Relaxed structures: LiCa2ReO6

One point defect at a time was put into LiCa2ReO6: Li vacancy; Re-on-Li antisite; O vacancy (2-fold site). The perfect cell has 40 atoms. Its lattice was held, and the atoms relaxed.

LiCa2ReO6 (C2/m), relaxed in r2SCAN:
{"group": "C2/m", "cell": {"a": 9.412, "b": 5.412, "c": 5.461, "beta": 124.91}, "sites": [["Ca", "4i", 0.2497, 0.5, 0.267], ["Li", "2a", 0, 0, 0], ["O", "4i", 0.2313, 0.5, 0.8291], ["O", "8j", 0.0531, 0.2582, 0.3187], ["Re", "2d", 0, 0.5, 0.5]]}

LiCa2ReO6 (C2/m), relaxed in PBEsol:
{"group": "C2/m", "cell": {"a": 9.385, "b": 5.4, "c": 5.438, "beta": 124.8}, "sites": [["Ca", "4i", 0.2496, 0.5, 0.269], ["Li", "2a", 0, 0, 0], ["O", "4i", 0.2312, 0.5, 0.8323], ["O", "8j", 0.0551, 0.2574, 0.3199], ["Re", "2d", 0, 0.5, 0.5]]}

LiCa2ReO6 (C2/m), relaxed in r2SCAN+D3(BJ):
{"group": "C2/m", "cell": {"a": 9.365, "b": 5.387, "c": 5.442, "beta": 125.08}, "sites": [["Ca", "4i", 0.2493, 0.5, 0.2654], ["Li", "2a", 0, 0, 0], ["O", "4i", 0.2332, 0.5, 0.8295], ["O", "8j", 0.0522, 0.2575, 0.3168], ["Re", "2d", 0, 0.5, 0.5]]}

A neutral Li vacancy in LiCa2ReO6 (C2/m), 40-atom cell, spin-polarized, relaxed in r2SCAN:
{"group": "C2/m", "cell": {"a": 10.922, "b": 10.824, "c": 9.412, "beta": 124.91}, "sites": [["Ca", "4i", 0.1279, 0.5, 0.7356], ["Ca", "4i", 0.1386, 0, 0.7666], ["Ca", "8j", 0.1329, 0.2402, 0.2474], ["Li", "2b", 0, 0.5, 0], ["Li", "4h", 0, 0.2458, 0.5], ["O", "4i", 0.0785, 0.5, 0.2583], ["O", "4i", 0.0924, 0, 0.2859], ["O", "8j", 0.0828, 0.2365, 0.7691], ["O", "8j", 0.1527, 0.3671, 0.0479], ["O", "8j", 0.1535, 0.379, 0.542], ["O", "8j", 0.1667, 0.1215, 0.5677], ["O", "8j", 0.174, 0.1273, 0.066], ["Re", "4e", 0.25, 0.25, 0], ["Re", "4i", 0.2456, 0.5, 0.4856]]}

A neutral Li vacancy in LiCa2ReO6 (C2/m), 40-atom cell, spin-polarized, relaxed in PBEsol:
{"group": "C2/m", "cell": {"a": 10.876, "b": 10.799, "c": 9.385, "beta": 124.8}, "sites": [["Ca", "4i", 0.1285, 0.5, 0.7349], ["Ca", "4i", 0.1397, 0, 0.7672], ["Ca", "8j", 0.1339, 0.24, 0.2472], ["Li", "2b", 0, 0.5, 0], ["Li", "4h", 0, 0.2454, 0.5], ["O", "4i", 0.0766, 0.5, 0.2579], ["O", "4i", 0.0911, 0, 0.2863], ["O", "8j", 0.0812, 0.2354, 0.7694], ["O", "8j", 0.1527, 0.3673, 0.0495], ["O", "8j", 0.1537, 0.3786, 0.5433], ["O", "8j", 0.1675, 0.1219, 0.5699], ["O", "8j", 0.1754, 0.1266, 0.0686], ["Re", "4e", 0.25, 0.25, 0], ["Re", "4i", 0.2451, 0.5, 0.4851]]}

A neutral Li vacancy in LiCa2ReO6 (C2/m), 40-atom cell, spin-polarized, relaxed in r2SCAN+D3(BJ):
{"group": "C2/m", "cell": {"a": 10.883, "b": 10.774, "c": 9.365, "beta": 125.08}, "sites": [["Ca", "4i", 0.1319, 0.5, 0.741], ["Ca", "4i", 0.1374, 0, 0.7648], ["Ca", "8j", 0.1298, 0.2377, 0.2447], ["Li", "2b", 0, 0.5, 0], ["Li", "4h", 0, 0.2479, 0.5], ["O", "4i", 0.0773, 0.5, 0.2571], ["O", "4i", 0.0911, 0, 0.2831], ["O", "8j", 0.0842, 0.2435, 0.766], ["O", "8j", 0.1533, 0.3676, 0.05], ["O", "8j", 0.1541, 0.3791, 0.5442], ["O", "8j", 0.1663, 0.1262, 0.056], ["O", "8j", 0.1663, 0.1221, 0.5661], ["Re", "4e", 0.25, 0.25, 0], ["Re", "4i", 0.2441, 0.5, 0.4854]]}

A neutral Re-on-Li antisite in LiCa2ReO6 (C2/m), 40-atom cell, relaxed in r2SCAN:
{"group": "C2/m", "cell": {"a": 10.922, "b": 10.824, "c": 9.412, "beta": 124.91}, "sites": [["Ca", "4i", 0.123, 0.5, 0.7456], ["Ca", "4i", 0.133, 0, 0.7384], ["Ca", "8j", 0.137, 0.266, 0.2587], ["Li", "2b", 0, 0.5, 0], ["Li", "4h", 0, 0.2529, 0.5], ["O", "4i", 0.0809, 0, 0.2465], ["O", "4i", 0.0943, 0.5, 0.2767], ["O", "8j", 0.0859, 0.2593, 0.7669], ["O", "8j", 0.147, 0.1204, 0.5362], ["O", "8j", 0.149, 0.1264, 0.044], ["O", "8j", 0.1626, 0.3732, 0.0595], ["O", "8j", 0.1627, 0.3778, 0.5588], ["Re", "2a", 0, 0, 0], ["Re", "4e", 0.25, 0.25, 0], ["Re", "4i", 0.2427, 0, 0.4877]]}

A neutral Re-on-Li antisite in LiCa2ReO6 (C2/m), 40-atom cell, relaxed in PBEsol:
{"group": "C2/m", "cell": {"a": 10.876, "b": 10.799, "c": 9.385, "beta": 124.8}, "sites": [["Ca", "4i", 0.1239, 0.5, 0.7458], ["Ca", "4i", 0.1332, 0, 0.7376], ["Ca", "8j", 0.138, 0.2666, 0.2593], ["Li", "2b", 0, 0.5, 0], ["Li", "4h", 0, 0.2534, 0.5], ["O", "4i", 0.0801, 0, 0.2458], ["O", "4i", 0.0933, 0.5, 0.2772], ["O", "8j", 0.0845, 0.2614, 0.767], ["O", "8j", 0.1467, 0.1208, 0.5371], ["O", "8j", 0.1485, 0.1263, 0.0437], ["O", "8j", 0.1634, 0.3772, 0.5607], ["O", "8j", 0.1643, 0.3736, 0.0628], ["Re", "2a", 0, 0, 0], ["Re", "4e", 0.25, 0.25, 0], ["Re", "4i", 0.2424, 0, 0.4872]]}

A neutral Re-on-Li antisite in LiCa2ReO6 (C2/m), 40-atom cell, relaxed in r2SCAN+D3(BJ):
{"group": "C2/m", "cell": {"a": 10.883, "b": 10.774, "c": 9.365, "beta": 125.08}, "sites": [["Ca", "4i", 0.1217, 0.5, 0.7439], ["Ca", "4i", 0.133, 0, 0.739], ["Ca", "8j", 0.1362, 0.2657, 0.258], ["Li", "2b", 0, 0.5, 0], ["Li", "4h", 0, 0.2525, 0.5], ["O", "4i", 0.0807, 0, 0.247], ["O", "4i", 0.0933, 0.5, 0.2737], ["O", "8j", 0.0854, 0.2574, 0.765], ["O", "8j", 0.147, 0.1208, 0.5371], ["O", "8j", 0.1496, 0.1264, 0.0454], ["O", "8j", 0.1607, 0.3735, 0.0571], ["O", "8j", 0.1613, 0.3775, 0.557], ["Re", "2a", 0, 0, 0], ["Re", "4e", 0.25, 0.25, 0], ["Re", "4i", 0.2432, 0, 0.4892]]}

A neutral O vacancy (2-fold site) in LiCa2ReO6 (C2/m), 40-atom cell, spin-polarized, relaxed in r2SCAN:
39
Lattice="-3.0935 5.412 4.5003 -3.0935 -5.412 4.5003 9.4114 0 -0.067" pbc="T T T"
Ca 6.159 0 1.071
O -0.53 -1.395 1.308
O 4.005 -1.254 1.253
O 4.005 1.254 1.253
O -0.53 1.395 1.308
Re -1.524 -2.679 2.252
Re -1.524 2.679 2.252
Re 3.307 0 2.467
O 1.97 -1.256 2.788
O 1.97 1.256 2.788
O 6.702 -1.396 2.935
O 6.702 1.396 2.935
Ca 0.025 0 3.193
Ca 4.87 -2.873 3.346
Ca 4.87 2.873 3.346
O -0.353 -2.492 3.682
O -0.353 2.492 3.682
O 4.363 0 3.854
Li 1.581 -2.659 4.451
Li -3.04 0 4.521
Li 1.581 2.659 4.451
O -1.086 0 5.246
O 3.592 -2.536 5.258
O 3.592 2.536 5.258
Ca -1.561 -2.603 5.641
Ca -1.561 2.603 5.641
O 1.171 -1.311 5.918
Ca 3.236 0 5.914
O 1.171 1.311 5.918
O -3.524 -1.375 5.988
O -3.524 1.375 5.988
Re 0.083 0 6.684
O -0.95 -1.311 7.566
O -0.95 1.311 7.566
O 3.87 -1.376 7.7
O 3.87 1.376 7.7
Ca -2.945 0 7.787
O 1.279 0 8.177
Li 3.046 0 8.915

A neutral O vacancy (2-fold site) in LiCa2ReO6 (C2/m), 40-atom cell, spin-polarized, relaxed in PBEsol:
39
Lattice="-3.0782 5.3996 4.483 -3.0782 -5.3996 4.483 9.3853 0 -0.0527" pbc="T T T"
Ca 6.182 0 1.079
O -0.521 -1.385 1.335
O 4.084 -1.253 1.309
O 4.084 1.253 1.309
O -0.521 1.385 1.335
Re -1.527 -2.674 2.248
Re -1.527 2.674 2.248
Re 3.318 0 2.462
O 1.983 -1.257 2.738
O 1.983 1.257 2.738
O 6.686 -1.395 2.953
O 6.686 1.395 2.953
Ca 0.056 0 3.216
Ca 4.831 -2.872 3.306
Ca 4.831 2.872 3.306
O -0.344 -2.525 3.692
O -0.344 2.525 3.692
O 4.332 0 3.883
Li 1.588 -2.676 4.449
Li 1.588 2.676 4.449
Li -3.029 0 4.504
O 3.592 -2.548 5.228
O -1.105 0 5.216
O 3.592 2.548 5.228
Ca -1.567 -2.548 5.622
Ca -1.567 2.548 5.622
O 1.179 -1.316 5.872
Ca 3.195 0 5.911
O 1.179 1.316 5.872
O -3.524 -1.365 5.967
O -3.524 1.365 5.967
Re 0.092 0 6.663
O -0.953 -1.319 7.547
O -0.953 1.319 7.547
O 3.836 -1.378 7.671
Ca -2.896 0 7.722
O 3.836 1.378 7.671
O 1.301 0 8.153
Li 3.054 0 8.899

A neutral O vacancy (2-fold site) in LiCa2ReO6 (C2/m), 40-atom cell, spin-polarized, relaxed in r2SCAN+D3(BJ):
39
Lattice="-3.0869 5.387 4.4814 -3.0869 -5.387 4.4814 9.3644 0 -0.0853" pbc="T T T"
Ca 6.106 0 1.034
O 3.94 -1.25 1.214
O 3.94 1.25 1.214
O -0.523 -1.388 1.288
O -0.523 1.388 1.288
Re -1.515 -2.666 2.237
Re -1.515 2.666 2.237
Re 3.276 0 2.449
O 1.949 -1.254 2.796
O 1.949 1.254 2.796
O 6.659 -1.384 2.895
O 6.659 1.384 2.895
Ca 0.008 0 3.18
Ca 4.848 -2.863 3.333
Ca 4.848 2.863 3.333
O -0.348 -2.462 3.662
O -0.348 2.462 3.662
O 4.352 0 3.818
Li 1.57 -2.637 4.419
Li 1.57 2.637 4.419
Li -3.029 0 4.498
O 3.549 -2.515 5.218
O -1.104 0 5.219
O 3.549 2.515 5.218
Ca -1.547 -2.602 5.612
Ca -1.547 2.602 5.612
O 1.147 -1.311 5.885
Ca 3.206 0 5.867
O 1.147 1.311 5.885
O -3.513 -1.369 5.95
O -3.513 1.369 5.95
Re 0.065 0 6.651
O -0.96 -1.307 7.543
O -0.96 1.307 7.543
O 3.86 -1.363 7.663
O 3.86 1.363 7.663
Ca -2.963 0 7.77
O 1.271 0 8.133
Li 3.031 0 8.859
